Tetragonal Ge5Se4Te from first principles

This crystal was derived from Pb5Se4Te (I4/mmm) by replacing Pb by Ge.

How was it computed?
The geometry is from r2SCAN (our DFT code, 500 eV cutoff) under symmetry constraints. Values from PBEsol (our DFT code) and the machine-learned potential PET-MAD-S 1.6 follow a separate relaxation.

Computing times, on virtual CPUs of a shared AMD EPYC server
Method | k-points | One run
r2SCAN (our DFT code) | 6×6×6 | 50 s on 1 CPU
r2SCAN (VASP) | 6×6×6 | not given
PBEsol (our DFT code) | 6×6×6 | 39 s on 1 CPU
r2SCAN+SOC (our DFT code) | 6×6×6 | 63 s on 2 CPUs
HSE06 (our DFT code) | 6×6×6 | 56 s on 8 CPUs
PET-MAD-S 1.6 | n/a | under 1 s on 1 CPU
One run is the wall time to compute the 10-atom cell from scratch, at fixed geometry with those k-points, plus any analysis of its bands, orbitals and charges, which differs between methods.

A machine-learned potential finds that this structure, once disturbed, distorts and gains at least 27 meV per atom.

Where are the atoms?
The crystal is tetragonal (I4/mmm). Its primitive cell in POSCAR format:
Ge5Se4Te
1.0
0 -4.0335 0
-4.0335 0 0
2.0167 -2.0167 -14.2375
Se Te Ge
4 1 5
Direct
0.1018 0.8982 0.7964
0.8982 0.1018 0.2036
0.2993 0.7007 0.4013
0.7007 0.2993 0.5987
0.5 0.5 0
0 0 0
0.1991 0.8009 0.6019
0.8009 0.1991 0.3981
0.3956 0.6044 0.2088
0.6044 0.3956 0.7912

What is known of its stability?
The polar vibrations of monochalcogenides of Ge, Sn or Pb are sensitive to the pseudopotential, the basis and, with a narrow gap or none, the k-mesh. Under one functional, two programs can differ on them by tens of cm⁻¹, and even on whether the cell is stable, so a difference between methods needn't come from the functional. At 0 K, PBEsol finds it unstable, with imaginary vibration at the zone centre (down to 87i cm⁻¹).

What does the calculation predict?
Property | Method and value
Formation energy (eV/atom) | r2SCAN gives −0.088, PBEsol gives −0.192, PET-MAD-S 1.6 gives −0.097
Volume per atom (Å³) | r2SCAN gives 23.16, PBEsol gives 22.42, PET-MAD-S 1.6 gives 23.31
Highest TO phonon at Γ (cm⁻¹) | PBEsol gives 169, PET-MAD-S 1.6 gives 169

It has no band gap in r2SCAN.